Relaxed structures: Ti2NbCN2

In Ti2NbCN2, every Ti atom was replaced by V, Zr or Hf. Each began in the structure of Ti2NbCN2, and the atoms and the lattice relaxed within its symmetry.

Zr2NbCN2 (Immm), held on the lattice of Ti2NbCN2, relaxed in PBEsol (VASP):
{"group": "Immm", "cell": {"a": 3.029, "b": 4.295, "c": 9.138}, "sites": [["C", "2b", 0, 0.5, 0.5], ["N", "4j", 0, 0.5, 0.1634], ["Nb", "2c", 0, 0, 0.5], ["Zr", "4i", 0, 0, 0.1668]]}
